Relaxed structures: Pb6Sn2Se7Te

One point defect at a time was put into Pb6Sn2Se7Te: Se vacancy (site 1 of 7); Sn-on-Pb antisite (site 3 of 6); Sn interstitial. The perfect cell has 32 atoms. Its lattice was held, and the atoms relaxed.

Pb6Sn2Se7Te (Pm), relaxed in r2SCAN:
{"group": "Pm", "cell": {"a": 10.713, "b": 4.371, "c": 10.823, "beta": 109.28}, "sites": [["Pb", "1a", 0.0072, 0, 0.0057], ["Pb", "1a", 0.4959, 0, 0.5141], ["Pb", "1a", 0.7668, 0, 0.25], ["Pb", "1b", 0.3646, 0.5, 0.128], ["Pb", "1b", 0.6273, 0.5, 0.8816], ["Pb", "1b", 0.882, 0.5, 0.6354], ["Se", "1a", 0.0021, 0, 0.4888], ["Se", "1a", 0.2452, 0, 0.2466], ["Se", "1a", 0.4909, 0, 0.9857], ["Se", "1a", 0.7487, 0, 0.742], ["Se", "1b", 0.1277, 0.5, 0.8671], ["Se", "1b", 0.3578, 0.5, 0.6198], ["Se", "1b", 0.8731, 0.5, 0.1095], ["Sn", "1a", 0.2571, 0, 0.7637], ["Sn", "1b", 0.1303, 0.5, 0.3916], ["Te", "1b", 0.6233, 0.5, 0.3703]]}

A neutral Se vacancy (site 1 of 7) in Pb6Sn2Se7Te (Pm), 32-atom cell, relaxed in r2SCAN:
31
Lattice="0 -8.7425 0 10.8227 0 0.0377 -3.5719 4.3713 10.0998" pbc="T T T"
Pb 0.141 -4.371 0.066
Pb 0.301 0 0.115
Se 8.988 -6.534 1.121
Se 8.988 -2.209 1.121
Pb 3.407 -6.826 1.26
Pb 3.407 -1.916 1.26
Pb 7.365 -4.371 2.446
Se 1.75 -4.371 2.493
Pb 7.436 0 2.549
Te 5.359 -6.566 3.769
Te 5.359 -2.177 3.769
Pb 0.018 -6.505 3.868
Pb 0.018 -2.238 3.868
Se 9.059 -4.371 4.949
Se 9.021 0 4.986
Pb 3.574 0 5.193
Pb 3.645 -4.371 5.262
Se 1.638 -2.168 6.362
Pb 7.249 -2.216 6.443
Se 1.638 2.168 6.362
Pb 7.249 2.216 6.443
Se 5.493 -4.371 7.54
Sn 0.204 0 7.636
Se 5.296 0 7.582
Sn 0.117 -4.371 7.691
Se -1.786 -2.235 8.814
Se -1.786 2.235 8.814
Sn 3.679 -2.096 8.962
Sn 3.679 2.096 8.962
Se 1.939 0 9.923
Se 1.726 -4.371 10.009

A neutral Se vacancy (site 1 of 7) in Pb6Sn2Se7Te (Pm), 32-atom cell, relaxed in PBEsol:
31
Lattice="0 -8.6356 0 10.5784 0 0.0026 -3.5237 4.3178 9.9846" pbc="T T T"
Pb 0.157 0 0.105
Pb 3.448 -6.522 1.172
Se 8.884 -6.487 1.16
Pb 3.448 -2.114 1.172
Se 8.884 -2.149 1.16
Pb 7.179 -4.318 2.412
Pb 7.175 0 2.429
Se 1.765 -4.318 2.476
Pb 0.036 -6.51 3.726
Te 5.257 -6.478 3.73
Te 5.257 -2.158 3.73
Pb 0.036 -2.125 3.726
Se -1.668 -4.318 4.956
Se -1.744 0 4.991
Pb 3.42 -4.318 5.146
Pb 3.365 0 5.081
Pb 7.069 -2.183 6.304
Pb 7.069 2.183 6.304
Se 1.672 -2.156 6.364
Se 1.672 2.156 6.364
Sn 0.001 -4.318 7.52
Sn -0.015 0 7.501
Se 5.173 0 7.474
Se 5.279 -4.318 7.568
Se -1.726 -2.162 8.675
Se -1.726 2.162 8.675
Sn 3.507 -2.15 8.757
Sn 3.507 2.15 8.757
Se 1.78 -4.318 9.915
Se 1.722 0 9.945
Pb -3.48 0 9.955

A neutral Sn-on-Pb antisite (site 3 of 6) in Pb6Sn2Se7Te (Pm), 32-atom cell, relaxed in r2SCAN:
32
Lattice="0 -8.7425 0 10.8227 0 0.0377 -3.5719 4.3713 10.0998" pbc="T T T"
Se 5.592 0 0.07
Pb 3.529 -6.545 1.196
Pb 3.529 -2.197 1.196
Se 9.15 -6.586 1.329
Se 9.15 -2.157 1.329
Sn 7.244 0 2.34
Pb 7.274 -4.371 2.373
Se 1.893 -4.371 2.549
Se 1.882 0 2.557
Pb -0.059 -6.575 3.756
Te 5.492 -6.588 3.815
Pb -0.059 -2.168 3.756
Te 5.492 -2.154 3.815
Pb 3.476 -4.371 5.079
Pb 3.449 0 5.097
Se -1.658 -4.371 5.177
Se -1.657 0 5.168
Pb 7.184 -2.182 6.439
Pb 7.184 2.182 6.439
Se 1.828 -2.201 6.504
Se 1.828 2.201 6.504
Sn -0.092 -4.371 7.505
Sn -0.1 0 7.513
Se 5.453 -4.371 7.653
Se 5.448 0 7.662
Se -1.688 -2.174 8.827
Sn 3.503 -2.181 8.791
Se -1.688 2.174 8.827
Sn 3.503 2.181 8.791
Pb 7.203 -4.371 10.059
Se 1.969 0 10.114
Pb 7.188 0 10.073

A neutral Sn-on-Pb antisite (site 3 of 6) in Pb6Sn2Se7Te (Pm), 32-atom cell, relaxed in PBEsol:
32
Lattice="0 -8.6356 0 10.5784 0 0.0026 -3.5237 4.3178 9.9846" pbc="T T T"
Se 5.391 0 0.029
Pb 3.515 -6.471 1.158
Se 8.857 -6.516 1.213
Pb 3.515 -2.165 1.158
Se 8.857 -2.12 1.213
Sn 7.135 0 2.348
Pb 7.14 -4.318 2.371
Se 1.78 -4.318 2.508
Se 1.777 0 2.513
Pb -0.017 -6.484 3.717
Pb -0.017 -2.151 3.717
Te 5.318 -6.508 3.754
Te 5.318 -2.127 3.754
Pb 3.402 -4.318 5.037
Se -1.735 0 5.047
Se -1.713 -4.318 5.091
Pb 3.37 0 5.062
Pb 7.07 -2.155 6.32
Pb 7.07 2.155 6.32
Se 1.684 -2.172 6.379
Se 1.684 2.172 6.379
Sn -0.053 0 7.438
Sn -0.039 -4.318 7.46
Se 5.239 -4.318 7.544
Se 5.236 0 7.552
Sn 3.505 -2.163 8.711
Se -1.704 -2.142 8.722
Se -1.704 2.142 8.722
Sn 3.505 2.163 8.711
Pb -3.494 -4.318 9.926
Pb 7.059 0 9.944
Se 1.824 0 9.957

A neutral Sn interstitial in Pb6Sn2Se7Te (Pm), 32-atom cell, relaxed in r2SCAN (doubtful: the result may have an error that comes from the set-up or the analysis):
33
Lattice="0 -8.7425 0 10.8227 0 0.0377 -3.5719 4.3713 10.0998" pbc="T T T"
Pb 0.106 -4.44 0.131
Pb 0.039 -0.066 0.065
Se 5.428 -0.069 0.5
Se 8.957 -6.596 1.097
Se 8.961 -2.279 1.098
Pb 3.703 -6.594 1.354
Pb 3.7 -2.281 1.357
Pb 7.209 -4.436 2.366
Se 2.064 -0.065 2.585
Pb 7.445 -0.066 2.62
Se 1.875 -4.441 2.726
Pb 0.038 -6.661 3.738
Pb 0.04 -2.212 3.737
Te 5.546 -6.622 4.024
Te 5.544 -2.252 4.025
Se 9.011 -4.433 4.576
Pb 3.646 -4.438 5.136
Se -1.689 -0.069 5.103
Pb 3.499 -0.064 5.165
Se 1.528 -2.101 6.192
Se 1.522 1.969 6.193
Pb 7.53 -2.415 6.441
Pb 7.534 2.29 6.442
Sn 0.08 -0.068 7.505
Sn -0.878 -4.444 7.595
Se 5.744 -4.441 7.698
Se 5.61 -0.066 7.736
Sn 1.995 -4.437 7.895
Sn 3.932 -2.043 8.872
Sn 3.939 1.919 8.872
Se -1.668 -2.266 9.131
Se -1.669 2.127 9.138
Se 2.026 -0.066 9.751

A neutral Sn interstitial in Pb6Sn2Se7Te (Pm), 32-atom cell, relaxed in PBEsol (doubtful: the result may have an error that comes from the set-up or the analysis):
33
Lattice="0 -8.6356 0 10.5784 0 0.0026 -3.5237 4.3178 9.9846" pbc="T T T"
Pb 0.102 -4.384 0.12
Se 5.27 -0.065 0.507
Se 8.861 -6.587 1.1
Se 8.861 -2.181 1.1
Pb 3.574 -6.462 1.286
Pb 3.574 -2.304 1.286
Pb 7.159 -4.383 2.334
Se 1.888 -0.065 2.477
Se 1.757 -4.383 2.635
Pb 7.32 -0.066 2.576
Pb 0.042 -6.601 3.723
Pb 0.042 -2.164 3.723
Te 5.404 -6.513 3.839
Te 5.404 -2.254 3.839
Se 8.835 -4.381 4.751
Pb 3.528 -4.384 5.044
Pb 3.455 -0.065 5.041
Se -1.671 -0.065 5.137
Se 1.604 -2.077 6.164
Se 1.604 1.946 6.164
Pb 7.2 -2.266 6.345
Pb 7.202 2.138 6.346
Sn -0.886 -4.385 7.448
Se 5.442 -4.383 7.545
Sn 0.082 -0.066 7.495
Se 5.365 -0.065 7.548
Sn 1.958 -4.384 7.815
Sn 3.794 -2.085 8.784
Sn 3.794 1.956 8.784
Se -1.654 -2.102 8.865
Se -1.655 1.969 8.868
Se 1.916 -0.065 9.812
Pb -3.4 4.252 9.966
